Monoclinic Au4ZnHgGe2S8 from first principles

This crystal was modelled from Cu2HgGeS4 (Pmn21) by replacing Cu by Au, then replacing 50% of the Hg by Zn in an ordered pattern.

r2SCAN: meta-GGA DFT (VASP), gave the structure
HSE06: hybrid DFT (VASP), at the r2SCAN geometry

Computing times, on virtual CPUs of a shared AMD EPYC server
Method | k-points | One run
r2SCAN (VASP) | 3×4×4 | not given
r2SCAN (GPAW) | 3×4×4 | 24 min on 8 CPUs
mBJ (VASP) | 3×4×4 | not given
rMS-RPBEl (VASP) | 3×4×4 | not given
CAM-B3LYP (VASP) | 2×2×2 | not given
HSE06 (VASP) | 2×2×2 | not given
One run is the wall time to compute the 16-atom cell from scratch, at fixed geometry with those k-points, plus any analysis of its bands, orbitals and charges, which differs between methods.

A machine-learned potential finds that this structure, once disturbed, distorts and gains at least 12 meV per atom. Spin-orbit coupling is left out of the properties listed below, though the crystal holds Hg. The formation energy's elemental references include the S8 molecule.

Band gap (eV): r2SCAN gives 1.04, HSE06 gives 1.69
Formation energy (eV/atom): r2SCAN gives −0.237
Volume per atom (Å³): r2SCAN gives 22.73
Harmonic-mean electron mass (m_e): r2SCAN gives 0.476

In r2SCAN the gap is indirect; the valence edge is mainly S p and Au d; the conduction edge is mainly Au d, S p and S s. CAM-B3LYP typically makes a semiconductor's gap 2.5 eV too wide. The hybrid CAM-B3LYP in the program VASP disagrees on the band gap, giving 4.34 eV. PBEsol in the program VASP disagrees on the band gap, giving 0.59 eV.

At 0 K, the machine-learned potential PET-OMAD-S finds a vibration that is very soft or unstable.

The crystal is monoclinic, Pm (No. 6), with a = 6.608 Å, b = 7.675 Å, c = 7.172 Å, β = 90.5°. Its sites are S 1a (0.180, 0, 0.403), 1b (0.650, 1/2, 0.609), 1a (0.676, 0, 0.665), 1b (0.176, 1/2, 0.294), 2c (0.107, 0.229, 0.853), 2c (0.613, 0.259, 0.164); Au 2c (0.945, 0.195, 0.255), 2c (0.433, 0.294, 0.754); Ge 1a (0.012, 0, 0.680), 1b (0.511, 1/2, 0.319); Zn 1a (0.588, 0, 0.353); Hg 1b (0.062, 1/2, 0.628).